Relaxed structures from a DFT study of interstitial N in GeSi (F-43m)

They can include metastable forms and reference structures, such as a clean host or a free molecule. Learned potentials proposed many of the starting structures, and made any amorphous part.

A periodic cell (Ge27NSi27, charge -3), relaxed in r2SCAN:
55
Lattice="-8.3202 0 8.3202 0 8.3202 8.3202 -8.3202 8.3202 0" pbc="T T T"
Ge -5.547 5.537 0.131
Si -9.71 9.73 4.063
Si -4.162 4.167 4.161
Si -6.946 6.947 4.152
Ge -10.966 5.535 5.55
Ge -5.55 5.56 5.548
Ge -8.356 8.344 5.522
Ge -11.081 11.067 5.526
Ge -5.548 0.093 5.551
Ge -0.124 5.534 5.553
Ge -5.546 10.939 5.551
Si -6.936 4.167 6.938
Si -9.666 6.937 6.94
Si -4.154 6.946 6.944
Si -12.482 9.739 6.937
Si -6.941 9.651 6.941
Si -9.759 12.477 6.941
Ge -11.105 8.304 8.313
Ge -13.892 11.067 8.339
Ge -8.31 11.099 8.311
Ge -11.071 13.886 8.349
Ge -8.348 5.514 8.351
Ge -5.522 8.341 8.357
Si -9.71 4.044 9.708
Si -6.937 6.936 9.673
Si -15.356 9.729 9.708
Si -9.708 9.709 9.71
Si -4.059 9.727 9.708
Si -12.478 12.478 9.662
Si -9.711 15.354 9.707
Si -12.478 6.937 9.752
Si -6.939 12.478 9.759
Ge -5.546 5.535 10.976
Ge -11.068 5.514 11.07
Ge -13.896 8.343 11.062
Ge -8.312 8.303 11.107
Ge -11.106 11.099 11.108
Ge -5.524 11.065 11.079
Ge -8.348 13.887 11.068
Ge -16.497 11.232 11.242
Ge -11.207 16.529 11.211
Si -9.746 6.935 12.481
Si -12.476 9.651 12.478
Si -6.935 9.737 12.483
Si -9.657 12.477 12.478
Si -12.734 14.981 12.743
Si -14.963 12.749 12.775
Ge -11.062 8.341 13.896
Ge -8.336 11.066 13.893
N -13.867 13.862 13.871
Si -12.774 12.756 14.965
Si -14.998 14.982 15.005
Si -9.71 9.728 15.356
Ge -11.246 11.236 16.492
Ge -16.53 16.53 16.529

A periodic cell (Ge27NSi27, charge -1), relaxed in r2SCAN:
55
Lattice="-8.3202 0 8.3202 0 8.3202 8.3202 -8.3202 8.3202 0" pbc="T T T"
N -8.212 9.922 2.625
Ge -5.501 2.759 2.753
Ge -5.486 8.237 2.77
Ge -0.334 3.395 3.122
Si -9.425 9.595 3.877
Si -4.056 4.088 4.155
Si -6.854 6.854 4.169
Ge -8.298 2.765 5.535
Ge -5.473 5.443 5.542
Ge -11.065 5.551 5.517
Ge -8.256 8.295 5.495
Ge -11.007 10.866 5.455
Ge -13.844 8.327 5.552
Si -9.698 12.401 6.822
Si -4.127 6.904 6.904
Si -9.702 6.997 6.871
Si -6.903 9.703 6.887
Si -6.913 4.136 6.952
Si -12.554 9.761 6.991
Ge -8.287 5.628 8.233
Ge -11.085 13.756 8.242
Ge -11.035 2.778 8.317
Ge -11.107 8.334 8.288
Ge -5.496 8.33 8.274
Ge -8.295 11.083 8.275
Ge -8.311 16.539 8.257
Ge -14.017 11.008 8.463
Si -9.734 4.339 9.603
Si -9.714 15.165 9.628
Si -12.458 6.93 9.675
Si -6.898 6.972 9.668
Si -9.693 9.711 9.668
Si -4.108 9.7 9.685
Si -12.502 12.45 9.681
Si -6.901 12.455 9.68
Si -15.355 9.469 9.802
Ge -11.036 16.605 11.032
Ge -11.113 5.591 11.065
Ge -5.459 5.628 11.051
Ge -8.297 8.336 11.064
Ge -11.08 11.087 11.069
Ge -8.286 13.847 11.064
Si -12.465 9.693 12.447
Si -9.678 6.949 12.452
Si -6.902 9.709 12.463
Si -9.681 12.476 12.456
Si -15.129 12.65 12.506
Si -12.422 15.311 12.47
Ge -13.846 11.098 13.822
Ge -11.071 8.318 13.852
Ge -16.612 13.896 13.874
Si -9.665 9.69 15.249
Si -12.44 12.473 15.228
Si -15.223 15.236 15.223
Ge -13.839 13.846 16.615

A periodic cell (Ge27NSi27, charge +1), relaxed in r2SCAN:
55
Lattice="-8.3202 0 8.3202 0 8.3202 8.3202 -8.3202 8.3202 0" pbc="T T T"
Ge -5.526 5.491 0.064
Ge -8.259 5.492 2.793
Ge -2.788 5.555 2.794
Ge -5.54 8.307 2.78
Si -9.682 9.692 4.117
Si -4.158 4.138 4.162
Si -6.934 6.939 4.16
Ge -8.313 2.884 5.488
Ge -0.059 5.489 5.533
Ge -11.104 5.595 5.537
Ge -5.527 5.556 5.53
Ge -8.31 8.331 5.54
Ge -2.78 8.307 5.538
Ge -11.126 11.007 5.512
Si -6.936 4.22 6.932
Si -4.156 6.938 6.937
Si -9.712 6.969 6.929
Si -6.924 9.714 6.929
Si -9.743 12.386 6.897
Si -12.524 9.692 6.955
Ge -8.32 0.746 8.312
Ge -11.15 2.882 8.334
Ge -5.492 2.884 8.306
Ge -2.788 5.488 8.259
Ge -8.321 5.595 8.319
Ge -11.103 8.331 8.33
Ge -5.536 8.329 8.313
Ge -8.315 11.075 8.325
N -8.323 15.516 8.319
Si -9.501 15.02 9.5
Si -9.705 4.22 9.706
Si -12.479 6.938 9.708
Si -6.93 6.968 9.711
Si -9.714 9.714 9.715
Si -4.115 9.69 9.688
Si -12.46 12.539 9.737
Si -15.112 9.918 9.845
Si -6.891 12.391 9.75
Ge -10.954 16.598 10.957
Ge -8.331 2.883 11.147
Ge -5.537 5.597 11.105
Ge -8.329 8.33 11.103
Ge -5.509 11.007 11.132
Ge -11.094 11.106 11.09
Si -9.701 6.937 12.484
Si -12.48 9.73 12.48
Si -6.955 9.693 12.524
Si -15.223 12.538 12.503
Si -9.741 12.54 12.454
Si -12.48 15.31 12.482
Ge -13.868 11.106 13.869
Ge -14.007 16.599 14.007
Si -9.852 9.921 15.11
Si -12.503 12.538 15.223
Si -15.46 15.02 15.466

A periodic cell (Ge27NSi27, charge -2, atomic moments summing to 0.6 μB), relaxed in r2SCAN:
55
Lattice="-8.3202 0 8.3202 0 8.3202 8.3202 -8.3202 8.3202 0" pbc="T T T"
Ge -5.547 5.533 0.141
Si -9.692 9.732 4.089
Si -4.161 4.163 4.16
Si -6.941 6.942 4.158
Ge -5.548 0.142 5.549
Ge -5.554 5.548 5.549
Ge -8.345 8.335 5.53
Ge -11.08 11.073 5.528
Ge -10.955 5.534 5.552
Ge -0.132 5.535 5.551
Ge -5.546 10.961 5.55
Si -6.941 4.161 6.941
Si -9.666 6.939 6.945
Si -4.16 6.939 6.939
Si -12.469 9.747 6.949
Si -6.937 9.659 6.938
Si -9.752 12.469 6.942
Ge -8.345 5.516 8.349
Ge -11.102 8.302 8.317
Ge -5.528 8.334 8.346
Ge -13.891 11.072 8.339
Ge -8.31 11.093 8.311
Ge -11.086 13.867 8.333
Si -9.71 4.058 9.71
Si -6.941 6.938 9.673
Si -15.333 9.731 9.725
Si -9.708 9.707 9.709
Si -4.084 9.731 9.69
Si -12.477 12.468 9.667
Si -9.71 15.286 9.708
Si -12.475 6.938 9.752
Si -6.941 12.469 9.753
Ge -5.547 5.535 10.965
Ge -11.072 5.516 11.075
Ge -13.89 8.336 11.072
Ge -8.316 8.303 11.103
Ge -11.106 11.092 11.107
Ge -5.526 11.071 11.079
Ge -8.333 13.867 11.085
Ge -16.507 11.244 11.232
Ge -11.156 16.587 11.157
Si -9.746 6.938 12.477
Si -12.479 9.658 12.48
Si -6.947 9.745 12.47
Si -9.664 12.468 12.476
Si -14.991 12.739 12.748
Si -12.766 14.947 12.777
Ge -11.074 8.332 13.889
Ge -8.338 11.071 13.891
N -13.864 13.891 13.872
Si -12.743 12.743 14.994
Si -14.963 14.948 14.97
Si -9.728 9.73 15.331
Ge -11.233 11.248 16.502
Ge -16.581 16.584 16.578

A periodic cell (Ge27NSi27, atomic moments summing to 0.5 μB), relaxed in r2SCAN:
55
Lattice="-8.3202 0 8.3202 0 8.3202 8.3202 -8.3202 8.3202 0" pbc="T T T"
Ge -5.541 5.504 0.059
Ge -8.28 5.5 2.793
Ge -2.789 5.562 2.794
Si -9.699 9.685 4.116
Si -4.161 4.148 4.167
Si -6.936 6.945 4.15
Ge -8.335 2.891 5.481
Ge -0.056 5.495 5.545
Ge -11.112 5.592 5.535
Ge -5.531 5.569 5.535
Ge -8.314 8.33 5.539
Ge -11.137 11.003 5.516
Ge -5.552 11.107 5.555
Si -6.936 4.217 6.932
Si -4.143 6.942 6.941
Si -9.717 6.967 6.931
Si -6.931 9.715 6.937
Si -9.757 12.394 6.901
Si -12.544 9.689 6.955
Ge -8.006 0.694 8.008
Ge -11.136 2.854 8.338
Ge -5.49 2.885 8.329
Ge -8.324 5.591 8.322
Ge -11.109 8.334 8.33
Ge -5.534 8.328 8.317
Ge -8.321 11.088 8.33
Ge -11.11 13.809 8.283
N -8.385 15.5 8.361
Si -9.546 15.048 9.543
Si -9.711 4.214 9.712
Si -12.489 6.944 9.712
Si -6.932 6.966 9.715
Si -9.715 9.716 9.717
Si -4.116 9.688 9.703
Si -12.463 12.539 9.734
Si -15.141 9.911 9.807
Si -6.895 12.403 9.762
Ge -10.959 16.569 10.957
Ge -8.337 2.853 11.136
Ge -5.539 5.59 11.109
Ge -13.868 8.334 11.092
Ge -8.328 8.332 11.109
Ge -5.513 11.009 11.141
Ge -11.097 11.11 11.095
Si -9.704 6.941 12.494
Si -12.478 9.73 12.489
Si -6.954 9.694 12.54
Si -15.238 12.527 12.501
Si -9.738 12.546 12.456
Si -12.467 15.322 12.461
Ge -11.082 8.331 13.877
Ge -14.014 16.559 14.011
Si -9.803 9.916 15.143
Si -12.501 12.531 15.239
Si -15.505 15.051 15.505

A periodic cell (Ge64NSi64, charge -1), relaxed in r2SCAN:
129
Lattice="-11.0936 0 11.0936 0 11.0936 11.0936 -11.0936 11.0936 0" pbc="T T T"
Ge -5.536 5.539 0.004
N -10.985 12.671 2.632
Ge -5.529 2.772 2.781
Ge -2.833 5.607 2.778
Ge -5.554 8.31 2.794
Ge -8.26 10.994 2.784
Ge -0.316 3.385 3.095
Si -12.212 12.392 3.887
Si -4.095 4.099 4.18
Si -6.911 6.885 4.175
Si -9.673 9.651 4.183
Ge -5.51 5.491 5.547
Ge -13.862 8.333 5.543
Ge -11.066 11.085 5.52
Ge -13.783 13.679 5.459
Ge -8.317 2.765 5.56
Ge -0.003 5.601 5.602
Ge -8.302 8.263 5.562
Ge -2.781 8.328 5.555
Ge -16.628 11.109 5.573
Ge -5.562 11.099 5.556
Si -4.157 6.913 6.931
Si -12.484 9.748 6.907
Si -6.936 9.688 6.933
Si -9.711 12.481 6.915
Si -12.5 15.189 6.865
Si -6.936 4.151 6.955
Si -9.711 6.914 6.957
Si -15.291 12.527 6.971
Ge -11.099 2.773 8.331
Ge -13.864 5.564 8.324
Ge -16.644 8.325 8.325
Ge -5.544 8.306 8.319
Ge -0.02 8.306 8.325
Ge -11.093 8.368 8.287
Ge -19.42 11.088 8.338
Ge -13.893 11.109 8.308
Ge -8.31 11.108 8.303
Ge -2.778 11.099 8.339
Ge -11.1 13.867 8.302
Ge -13.866 16.583 8.281
Ge -8.324 16.633 8.309
Ge -8.332 5.521 8.352
Ge -16.716 13.839 8.394
Si -6.939 6.929 9.712
Si -12.485 7.002 9.667
Si -15.26 9.723 9.704
Si -9.702 9.731 9.695
Si -4.157 9.688 9.711
Si -12.49 12.482 9.691
Si -6.925 12.482 9.702
Si -15.275 15.242 9.706
Si -9.708 15.241 9.696
Si -12.494 17.976 9.684
Si -9.73 4.145 9.751
Si -18.132 12.491 9.811
Ge -11.091 5.641 11.037
Ge -11.101 22.079 11.031
Ge -13.837 2.78 11.115
Ge -13.885 8.337 11.097
Ge -8.312 8.348 11.085
Ge -16.66 11.09 11.101
Ge -11.097 11.109 11.085
Ge -5.528 11.106 11.087
Ge -13.88 13.859 11.089
Ge -8.314 13.866 11.089
Ge -16.671 16.613 11.102
Ge -11.094 16.621 11.09
Ge -13.88 19.354 11.076
Ge -8.312 19.381 11.086
Ge -19.579 13.821 11.258
Si -12.543 4.352 12.4
Si -12.502 20.742 12.448
Si -15.285 6.964 12.487
Si -9.702 6.977 12.476
Si -18.001 9.657 12.476
Si -12.483 9.72 12.474
Si -6.922 9.73 12.476
Si -15.266 12.477 12.484
Si -9.706 12.485 12.478
Si -4.141 12.48 12.487
Si -18.07 15.238 12.503
Si -12.488 15.241 12.478
Si -6.922 15.241 12.483
Si -15.276 18.004 12.483
Si -9.705 18.006 12.479
Si -20.906 12.223 12.581
Ge -13.843 22.173 13.841
Ge -8.261 5.64 13.864
Ge -11.101 8.343 13.874
Ge -5.514 8.365 13.865
Ge -13.875 11.095 13.871
Ge -8.312 11.109 13.87
Ge -16.65 13.867 13.873
Ge -11.098 13.862 13.873
Ge -13.87 16.633 13.868
Ge -8.316 16.622 13.869
Ge -11.089 19.397 13.865
Si -18.04 12.469 15.242
Si -12.484 6.949 15.258
Si -15.265 9.713 15.263
Si -9.7 9.72 15.256
Si -12.487 12.478 15.261
Si -6.919 12.482 15.264
Si -9.705 15.242 15.262
Si -15.26 15.256 15.259
Si -20.71 15.439 15.317
Si -12.482 18.021 15.257
Si -17.986 18.094 15.259
Si -15.23 20.837 15.259
Ge -11.097 11.094 16.649
Ge -19.427 13.874 16.618
Ge -13.873 13.869 16.648
Ge -11.095 16.633 16.646
Ge -16.64 16.658 16.64
Ge -8.324 8.335 16.656
Si -12.488 9.712 18.039
Si -15.257 12.477 18.034
Si -9.71 12.476 18.04
Si -18.026 15.251 18.011
Si -12.485 15.255 18.036
Si -15.251 18.04 18.027
Si -18.023 20.814 18.032
Si -20.808 18.054 18.054
Ge -16.636 13.877 19.414
Si -12.464 12.468 20.818
Si -15.232 15.249 20.806
Si -18.017 18.002 20.791
Si -20.794 20.746 20.771

A periodic cell (Ge64NSi64, charge +1), relaxed in r2SCAN:
129
Lattice="-11.0936 0 11.0936 0 11.0936 11.0936 -11.0936 11.0936 0" pbc="T T T"
Ge -5.559 5.567 0.017
Ge -8.29 8.246 0.043
Ge -5.518 2.746 2.776
Ge -5.556 8.326 2.789
Ge -8.313 11.082 2.779
Si -12.453 12.476 4.121
Si -4.153 4.157 4.153
Si -6.931 6.917 4.163
Si -9.712 9.703 4.157
Ge -2.776 2.747 5.518
Ge -5.545 5.533 5.548
Ge -11.078 5.566 5.535
Ge -13.858 8.346 5.524
Ge -8.306 8.328 5.536
Ge -11.083 11.105 5.536
Ge -8.317 2.747 5.575
Ge -0.016 5.567 5.559
Ge -2.787 8.326 5.557
Si -6.941 4.157 6.94
Si -4.16 6.917 6.934
Si -9.708 6.961 6.925
Si -12.479 9.726 6.921
Si -6.926 9.716 6.926
Si -15.262 12.47 6.924
Si -9.698 12.488 6.926
Si -12.478 15.221 6.909
Ge -5.574 2.748 8.317
Ge -11.079 2.9 8.258
Ge -13.88 5.609 8.306
Ge -8.306 5.587 8.304
Ge -16.662 8.345 8.33
Ge -11.091 8.349 8.313
Ge -5.537 8.328 8.306
Ge -13.871 11.1 8.316
Ge -8.31 11.103 8.31
Ge -2.779 11.082 8.313
Ge -11.093 13.858 8.315
Ge -13.894 16.573 8.291
Ge -8.323 16.631 8.323
Ge -11.133 19.34 8.291
Si -9.705 4.234 9.706
Si -12.486 6.975 9.701
Si -6.927 6.962 9.707
Si -15.265 9.726 9.708
Si -9.702 9.728 9.702
Si -4.157 9.702 9.712
Si -18.064 12.478 9.735
Si -12.482 12.48 9.704
Si -6.926 12.488 9.699
Si -15.278 15.223 9.708
Si -9.704 15.239 9.705
Si -12.512 17.945 9.673
Ge -11.094 0.751 11.092
Ge -13.931 2.9 11.108
Ge -8.258 2.898 11.079
Ge -11.095 5.605 11.094
Ge -5.537 5.566 11.077
Ge -13.874 8.349 11.096
Ge -8.314 8.349 11.091
Ge -16.65 11.106 11.104
Ge -11.094 11.102 11.093
Ge -5.536 11.105 11.083
Ge -13.872 13.859 11.094
Ge -8.315 13.859 11.093
Ge -11.094 16.616 11.093
Ge -13.897 19.339 11.052
N -11.097 21.075 11.093
Si -12.276 20.567 12.276
Si -12.482 4.231 12.482
Si -15.26 6.96 12.48
Si -9.701 6.975 12.486
Si -18.028 9.701 12.475
Si -12.485 9.728 12.485
Si -6.922 9.726 12.479
Si -15.26 12.488 12.489
Si -9.705 12.481 12.482
Si -4.12 12.476 12.452
Si -12.483 15.24 12.482
Si -6.908 15.221 12.48
Si -17.992 15.325 12.507
Si -9.674 17.944 12.513
Si -15.261 18.015 12.486
Si -20.663 12.707 12.619
Ge -13.686 22.169 13.686
Ge -11.108 2.899 13.931
Ge -13.882 5.586 13.882
Ge -8.307 5.608 13.88
Ge -11.096 8.349 13.874
Ge -5.525 8.346 13.858
Ge -13.877 11.102 13.877
Ge -8.317 11.1 13.87
Ge -16.641 13.885 13.869
Ge -11.094 13.86 13.872
Ge -13.865 16.633 13.863
Ge -8.29 16.574 13.895
Ge -11.052 19.339 13.897
Si -15.175 20.833 15.175
Si -12.479 6.96 15.26
Si -15.261 9.716 15.262
Si -9.708 9.726 15.265
Si -18.028 12.498 15.252
Si -12.489 12.489 15.26
Si -6.925 12.47 15.262
Si -9.707 15.222 15.278
Si -20.774 15.327 15.289
Si -15.26 15.268 15.259
Si -12.488 18.014 15.259
Si -18.01 18.079 15.27
Ge -16.641 11.112 16.64
Ge -19.412 13.885 16.639
Ge -13.87 13.885 16.64
Ge -16.641 16.665 16.64
Ge -16.642 22.168 16.641
Ge -8.33 8.345 16.662
Ge -11.105 11.105 16.65
Si -12.474 9.701 18.03
Si -15.253 12.498 18.027
Si -18.021 15.267 18.021
Si -12.507 15.326 17.992
Si -20.793 18.014 18.021
Si -15.271 18.08 18.009
Si -9.736 12.478 18.065
Si -18.106 20.83 18.106
Ge -16.639 13.885 19.413
Ge -19.593 22.174 19.593
Si -12.62 12.708 20.662
Si -15.289 15.328 20.774
Si -18.022 18.014 20.794
Si -21.006 20.569 21.007

A periodic cell (Ge64NSi64, atomic moments summing to 0.5 μB), relaxed in r2SCAN:
129
Lattice="-11.0936 0 11.0936 0 11.0936 11.0936 -11.0936 11.0936 0" pbc="T T T"
Ge -5.563 5.569 0.006
Ge -5.56 8.327 2.785
Ge -8.332 11.096 2.763
Si -9.716 9.7 4.146
Si -12.463 12.466 4.115
Si -4.155 4.155 4.152
Si -6.935 6.916 4.16
Ge -2.773 2.744 5.516
Ge -5.549 5.531 5.546
Ge -11.079 5.566 5.529
Ge -8.311 8.329 5.533
Ge -11.089 11.099 5.531
Ge -0.01 5.568 5.56
Ge -2.786 8.328 5.559
Si -6.941 4.151 6.938
Si -4.163 6.916 6.932
Si -9.704 6.954 6.923
Si -12.483 9.719 6.919
Si -6.924 9.714 6.922
Si -15.263 12.469 6.917
Si -9.703 12.482 6.923
Si -12.481 15.224 6.907
Ge -11.106 2.896 8.248
Ge -13.882 5.594 8.308
Ge -8.31 5.574 8.309
Ge -11.094 8.34 8.31
Ge -5.535 8.33 8.308
Ge -13.876 11.095 8.313
Ge -8.313 11.098 8.309
Ge -2.765 11.096 8.332
Ge -16.676 13.827 8.318
Ge -11.095 13.857 8.313
Ge -13.896 16.572 8.295
Ge -8.328 16.633 8.323
Ge -11.138 19.349 8.303
Si -9.705 4.21 9.703
Si -12.486 6.964 9.701
Si -6.926 6.955 9.703
Si -15.27 9.719 9.706
Si -9.704 9.72 9.7
Si -4.148 9.699 9.715
Si -18.083 12.471 9.731
Si -12.487 12.477 9.702
Si -6.926 12.482 9.699
Si -15.283 15.215 9.703
Si -9.709 15.239 9.706
Si -12.521 17.95 9.678
Ge -10.826 0.693 10.823
Ge -13.918 2.868 11.103
Ge -8.252 2.894 11.103
Ge -11.095 5.588 11.091
Ge -5.534 5.564 11.076
Ge -13.877 8.341 11.094
Ge -8.314 8.341 11.091
Ge -16.659 11.102 11.098
Ge -11.097 11.098 11.091
Ge -5.534 11.1 11.085
Ge -13.877 13.855 11.095
Ge -8.316 13.857 11.092
Ge -11.099 16.618 11.095
Ge -13.903 19.332 11.069
Ge -8.308 19.351 11.136
N -11.152 21.04 11.132
Si -12.318 20.576 12.313
Si -12.483 4.211 12.481
Si -15.264 6.954 12.481
Si -9.705 6.964 12.483
Si -18.038 9.703 12.477
Si -12.487 9.72 12.483
Si -6.922 9.719 12.479
Si -15.267 12.481 12.487
Si -9.706 12.476 12.482
Si -4.118 12.467 12.459
Si -12.486 15.237 12.483
Si -6.91 15.225 12.477
Si -17.987 15.33 12.498
Si -9.681 17.949 12.518
Si -15.267 18.005 12.485
Si -20.689 12.694 12.581
Ge -13.699 22.143 13.695
Ge -11.106 2.866 13.916
Ge -13.878 5.575 13.876
Ge -8.312 5.594 13.879
Ge -11.097 8.341 13.874
Ge -5.529 8.334 13.861
Ge -13.879 11.097 13.876
Ge -8.316 11.095 13.872
Ge -5.518 13.839 13.862
Ge -16.649 13.883 13.866
Ge -11.098 13.855 13.873
Ge -13.872 16.626 13.868
Ge -8.298 16.573 13.893
Ge -11.07 19.335 13.898
Si -18.038 12.492 15.247
Si -15.175 20.827 15.171
Si -12.484 6.955 15.261
Si -15.265 9.713 15.264
Si -9.709 9.72 15.267
Si -12.491 12.482 15.263
Si -6.921 12.471 15.258
Si -9.706 15.216 15.28
Si -20.79 15.312 15.28
Si -15.264 15.256 15.26
Si -12.488 18.008 15.261
Si -18.019 18.067 15.267
Ge -16.641 11.118 16.64
Ge -19.418 13.884 16.637
Ge -13.87 13.883 16.645
Ge -16.644 16.659 16.641
Ge -13.865 19.428 16.619
Ge -16.627 22.161 16.621
Ge -8.324 8.341 16.661
Ge -11.101 11.103 16.655
Ge -8.321 13.828 16.672
Si -12.479 9.704 18.036
Si -15.248 12.492 18.037
Si -18.026 15.263 18.023
Si -12.501 15.332 17.982
Si -20.797 18.024 18.029
Si -15.271 18.068 18.016
Si -9.735 12.472 18.079
Si -18.079 20.837 18.076
Ge -16.64 13.884 19.415
Ge -16.666 19.434 19.415
Ge -19.587 22.132 19.583
Si -12.582 12.697 20.686
Si -15.283 15.313 20.786
Si -18.035 18.025 20.795
Si -21.046 20.588 21.04

A periodic cell (Ge27NSi27, charge -1), relaxed in r2SCAN:
55
Lattice="-8.3202 0 8.3202 0 8.3202 8.3202 -8.3202 8.3202 0" pbc="T T T"
N -5.959 5.599 1.236
Ge -5.548 2.717 2.842
Ge -0.057 2.721 2.779
Ge -2.863 5.487 2.756
Ge -5.634 8.263 2.834
Ge -8.417 5.508 2.944
Si -4.161 4.097 4.234
Si -9.738 9.677 4.222
Si -7.019 6.929 4.28
Ge -0.101 5.53 5.475
Ge -2.822 8.284 5.546
Ge -5.606 11.003 5.484
Ge -5.584 5.498 5.589
Ge -11.114 11.037 5.642
Ge -8.403 8.299 5.678
Si -6.975 4.126 6.984
Si -4.189 6.901 6.961
Si -12.479 9.627 7.024
Si -6.966 9.727 6.987
Si -9.699 12.467 6.968
Si -9.838 6.95 7.06
Ge -8.381 5.526 8.342
Ge -5.577 8.298 8.34
Ge -13.892 11.045 8.348
Ge -2.801 11.031 8.332
Ge -11.109 13.838 8.35
Ge -8.312 16.556 8.33
Ge -8.196 11.24 8.408
Ge -11.194 8.266 8.579
Si -9.761 4.126 9.719
Si -6.984 6.924 9.722
Si -15.287 9.661 9.732
Si -4.185 9.671 9.744
Si -9.678 9.798 9.667
Si -12.51 12.454 9.728
Si -12.836 6.663 9.808
Si -9.702 15.196 9.753
Si -6.896 12.579 9.983
Ge -5.583 5.53 11.097
Ge -8.38 8.336 11.076
Ge -11.109 11.07 11.109
Ge -11.096 16.607 11.117
Si -9.803 6.929 12.411
Si -12.518 9.652 12.443
Si -6.988 9.705 12.478
Si -15.305 12.456 12.462
Si -12.519 15.244 12.491
Si -9.8 12.458 12.568
Ge -5.579 8.38 13.819
Ge -8.364 11.061 13.905
Ge -11.14 13.859 13.913
Si -15.33 15.294 15.064
Si -12.485 12.33 15.151
Si -9.726 9.635 15.279
Ge -13.59 14.125 16.083

A periodic cell (Ge27NSi27, charge -1), relaxed in r2SCAN:
55
Lattice="-8.3202 0 8.3202 0 8.3202 8.3202 -8.3202 8.3202 0" pbc="T T T"
Ge -8.305 8.306 0.035
Ge -2.861 5.626 2.776
Ge -5.578 8.296 2.752
Ge -0.181 3.017 2.948
Si -4.16 4.154 4.149
Si -9.652 9.633 4.103
Si -6.919 6.887 4.15
Ge -10.974 11.092 5.435
Ge -8.304 8.255 5.546
Ge -5.577 11.07 5.546
Ge -5.558 5.494 5.56
Ge -2.798 8.324 5.567
Ge -8.322 13.951 5.638
Si -12.305 9.663 6.76
Si -9.661 6.848 6.944
Si -4.161 6.894 6.938
Si -6.935 9.666 6.936
Si -9.69 12.479 6.938
Si -6.897 4.075 6.966
Ge -13.672 10.974 8.12
Ge -11.059 8.27 8.28
Ge -5.557 8.265 8.329
Ge -8.318 11.06 8.317
Ge -2.78 11.073 8.342
Ge -11.104 13.816 8.338
Ge -5.546 13.848 8.316
Ge -8.309 5.436 8.36
Si -15.041 9.664 9.5
Si -6.943 6.875 9.715
Si -12.51 6.966 9.685
Si -9.707 9.67 9.697
Si -4.163 9.666 9.706
Si -12.517 12.394 9.67
Si -6.926 12.452 9.703
Si -9.696 15.211 9.695
Si -9.843 4.231 9.754
N -7.195 2.854 9.992
Ge -8.318 8.283 11.092
Ge -11.105 11.05 11.08
Ge -5.54 11.058 11.094
Ge -13.912 13.751 11.079
Ge -8.323 13.818 11.097
Ge -11.096 16.576 11.077
Si -12.496 15.168 12.43
Si -9.728 6.946 12.502
Si -12.513 9.682 12.467
Si -6.925 9.671 12.481
Si -9.71 12.426 12.481
Si -15.311 12.55 12.612
Ge -13.825 16.594 13.832
Ge -8.309 11.051 13.878
Ge -11.093 13.823 13.862
Si -9.7 9.685 15.283
Si -12.487 12.446 15.252
Si -15.233 15.295 15.287

A periodic cell (Ge27NSi27, charge -1), relaxed in r2SCAN:
55
Lattice="-8.3202 0 8.3202 0 8.3202 8.3202 -8.3202 8.3202 0" pbc="T T T"
N -6.473 5.627 1.271
Ge -5.55 8.237 2.736
Ge -11.072 8.292 2.783
Ge -8.307 11.063 2.776
Si -4.171 4.155 4.137
Si -6.959 6.881 4.13
Si -9.695 9.695 4.176
Ge -5.536 0.078 5.505
Ge -2.753 2.801 5.536
Ge -5.562 5.524 5.54
Ge -8.29 8.299 5.551
Ge -2.784 8.304 5.558
Ge -5.553 11.064 5.559
Ge -11.19 5.57 5.679
Si -4.165 6.904 6.936
Si -12.448 9.741 6.933
Si -9.677 12.488 6.949
Si -6.938 4.149 6.951
Si -9.691 6.964 6.965
Si -6.939 9.704 6.962
Ge -13.669 5.812 8.16
Ge -8.32 5.539 8.339
Ge -5.541 8.3 8.328
Ge -10.973 8.447 8.342
Ge -13.861 11.083 8.337
Ge -11.087 13.852 8.337
Ge -8.283 16.558 8.348
Ge -2.769 11.049 8.356
Ge -8.26 11.144 8.357
Si -9.701 4.144 9.721
Si -6.935 6.937 9.728
Si -12.334 7.047 9.657
Si -15.241 9.676 9.71
Si -4.163 9.676 9.74
Si -9.644 9.798 9.746
Si -12.478 12.476 9.731
Si -9.68 15.193 9.755
Si -7.099 12.463 9.971
Ge -11.1 5.548 11.068
Ge -8.321 8.326 11.116
Ge -11.118 11.082 11.147
Ge -5.561 11.057 11.102
Ge -13.867 13.863 11.116
Ge -8.508 13.78 11.3
Si -9.72 6.926 12.48
Si -12.524 9.659 12.473
Si -6.946 9.737 12.493
Si -15.252 12.466 12.491
Si -12.485 15.269 12.501
Si -9.865 12.465 12.667
Ge -8.353 11.067 13.92
Ge -16.624 13.875 13.862
Si -15.214 15.324 15.152
Si -9.697 9.645 15.312
Si -12.517 12.433 15.323

A periodic cell (Ge27NSi27, atomic moments summing to 0.5 μB), relaxed in r2SCAN:
55
Lattice="-8.3202 0 8.3202 0 8.3202 8.3202 -8.3202 8.3202 0" pbc="T T T"
N -8.279 9.952 2.709
Ge -5.526 2.788 2.774
Ge -5.524 8.271 2.811
Si -9.456 9.505 3.91
Si -4.093 4.142 4.152
Si -6.882 6.862 4.197
Ge -10.951 10.999 5.404
Ge -11.086 5.559 5.541
Ge -5.523 0.053 5.561
Ge -8.319 2.782 5.559
Ge -5.504 5.463 5.575
Ge -8.264 8.28 5.558
Ge -2.786 8.34 5.563
Si -4.153 6.915 6.932
Si -9.727 6.986 6.914
Si -6.929 9.72 6.93
Si -9.695 12.461 6.864
Si -6.933 4.139 6.978
Si -12.504 9.793 6.953
Ge -11.084 2.788 8.331
Ge -13.866 5.565 8.319
Ge -8.303 5.628 8.271
Ge -5.525 8.333 8.304
Ge -11.108 8.376 8.293
Ge -8.319 11.111 8.302
Ge -11.12 13.777 8.28
Ge -8.356 16.581 8.299
Ge -14.012 11.019 8.462
Si -9.816 4.374 9.613
Si -12.495 7 9.671
Si -6.931 6.986 9.703
Si -9.71 9.739 9.694
Si -4.148 9.718 9.709
Si -12.527 12.454 9.708
Si -6.922 12.483 9.699
Si -9.741 15.174 9.66
Si -15.418 9.496 9.869
Ge -2.779 8.272 11.042
Ge -5.499 5.628 11.071
Ge -11.162 5.661 11.085
Ge -8.32 8.364 11.092
Ge -11.102 11.104 11.094
Ge -8.311 13.858 11.091
Ge -8.624 3.461 11.401
Si -9.708 6.986 12.481
Si -12.489 9.72 12.477
Si -6.922 9.737 12.483
Si -9.704 12.485 12.482
Si -12.465 15.301 12.5
Si -15.151 12.688 12.587
Ge -8.31 5.655 13.927
Ge -13.871 11.107 13.864
Si -9.699 9.717 15.268
Si -12.475 12.505 15.255
Si -15.221 15.314 15.265
